Relaxed structures: Pb3O4

A uniaxial stress strained Pb3O4 along [110]. Positive strain is tensile. The atoms and the rest of the lattice relaxed, so that the only stress is the imposed one.

Pb3O4 (P42/mbc), -1.2% uniaxial strain along [110], relaxed in r2SCAN (VASP):
{"group": "Cccm", "cell": {"a": 12.438, "b": 12.617, "c": 6.664}, "sites": [["O", "8g", 0.1724, 0.5, 0.25], ["O", "8h", 0, 0.1712, 0.25], ["O", "8l", 0.0208, 0.3856, 0.5], ["O", "8l", 0.1151, 0.0206, 0], ["Pb", "4a", 0, 0, 0.25], ["Pb", "4b", 0, 0.5, 0.25], ["Pb", "8l", 0.0962, 0.2406, 0], ["Pb", "8l", 0.2404, 0.403, 0.5]]}

Pb3O4 (P42/mbc), -1.2% uniaxial strain along [110], relaxed in PBEsol (VASP):
{"group": "Cccm", "cell": {"a": 12.331, "b": 12.509, "c": 6.694}, "sites": [["O", "8g", 0.1736, 0.5, 0.25], ["O", "8h", 0, 0.1722, 0.25], ["O", "8l", 0.0228, 0.385, 0.5], ["O", "8l", 0.1157, 0.0228, 0], ["Pb", "4a", 0, 0, 0.25], ["Pb", "4b", 0, 0.5, 0.25], ["Pb", "8l", 0.0974, 0.2397, 0], ["Pb", "8l", 0.2397, 0.4019, 0.5]]}

Pb3O4 (P42/mbc), -2.4% uniaxial strain along [110], relaxed in r2SCAN (VASP):
{"group": "Cccm", "cell": {"a": 12.287, "b": 12.645, "c": 6.684}, "sites": [["O", "8g", 0.1737, 0.5, 0.25], ["O", "8h", 0, 0.171, 0.25], ["O", "8l", 0.0214, 0.3857, 0.5], ["O", "8l", 0.1156, 0.0212, 0], ["Pb", "4a", 0, 0, 0.25], ["Pb", "4b", 0, 0.5, 0.25], ["Pb", "8l", 0.0965, 0.2405, 0], ["Pb", "8l", 0.2404, 0.4019, 0.5]]}

Pb3O4 (P42/mbc), -2.4% uniaxial strain along [110], relaxed in PBEsol (VASP):
{"group": "Cccm", "cell": {"a": 12.181, "b": 12.536, "c": 6.715}, "sites": [["O", "8g", 0.1749, 0.5, 0.25], ["O", "8h", 0, 0.1721, 0.25], ["O", "8l", 0.0233, 0.3852, 0.5], ["O", "8l", 0.1162, 0.0234, 0], ["Pb", "4a", 0, 0, 0.25], ["Pb", "4b", 0, 0.5, 0.25], ["Pb", "8l", 0.0978, 0.2396, 0], ["Pb", "8l", 0.2398, 0.4008, 0.5]]}

Pb3O4 (P42/mbc), -3.6% uniaxial strain along [110], relaxed in r2SCAN (VASP):
{"group": "Cccm", "cell": {"a": 12.136, "b": 12.674, "c": 6.706}, "sites": [["O", "8g", 0.175, 0.5, 0.25], ["O", "8h", 0, 0.1708, 0.25], ["O", "8l", 0.0219, 0.3859, 0.5], ["O", "8l", 0.1161, 0.0218, 0], ["Pb", "4a", 0, 0, 0.25], ["Pb", "4b", 0, 0.5, 0.25], ["Pb", "8l", 0.0968, 0.2404, 0], ["Pb", "8l", 0.2404, 0.4009, 0.5]]}

Pb3O4 (P42/mbc), -3.6% uniaxial strain along [110], relaxed in PBEsol (VASP):
{"group": "Cccm", "cell": {"a": 12.031, "b": 12.567, "c": 6.737}, "sites": [["O", "8g", 0.1763, 0.5, 0.25], ["O", "8h", 0, 0.1719, 0.25], ["O", "8l", 0.0237, 0.3854, 0.5], ["O", "8l", 0.1167, 0.0241, 0], ["Pb", "4a", 0, 0, 0.25], ["Pb", "4b", 0, 0.5, 0.25], ["Pb", "8l", 0.0981, 0.2395, 0], ["Pb", "8l", 0.2399, 0.3999, 0.5]]}

Pb3O4 (P42/mbc), -3.6% uniaxial strain along [110], other dimensions held, relaxed in r2SCAN (VASP):
{"group": "Cccm", "cell": {"a": 12.136, "b": 12.59, "c": 6.646}, "sites": [["O", "8g", 0.175, 0.5, 0.25], ["O", "8h", 0, 0.1715, 0.25], ["O", "8l", 0.0224, 0.385, 0.5], ["O", "8l", 0.1167, 0.0223, 0], ["Pb", "4a", 0, 0, 0.25], ["Pb", "4b", 0, 0.5, 0.25], ["Pb", "8l", 0.0983, 0.2408, 0], ["Pb", "8l", 0.2408, 0.3998, 0.5]]}

Pb3O4 (P42/mbc), -3.6% uniaxial strain along [110], other dimensions held, relaxed in PBEsol (VASP):
{"group": "Cccm", "cell": {"a": 12.031, "b": 12.48, "c": 6.674}, "sites": [["O", "8g", 0.1764, 0.5, 0.25], ["O", "8h", 0, 0.1726, 0.25], ["O", "8l", 0.0242, 0.3845, 0.5], ["O", "8l", 0.1173, 0.0246, 0], ["Pb", "4a", 0, 0, 0.25], ["Pb", "4b", 0, 0.5, 0.25], ["Pb", "8l", 0.0996, 0.24, 0], ["Pb", "8l", 0.2404, 0.3986, 0.5]]}
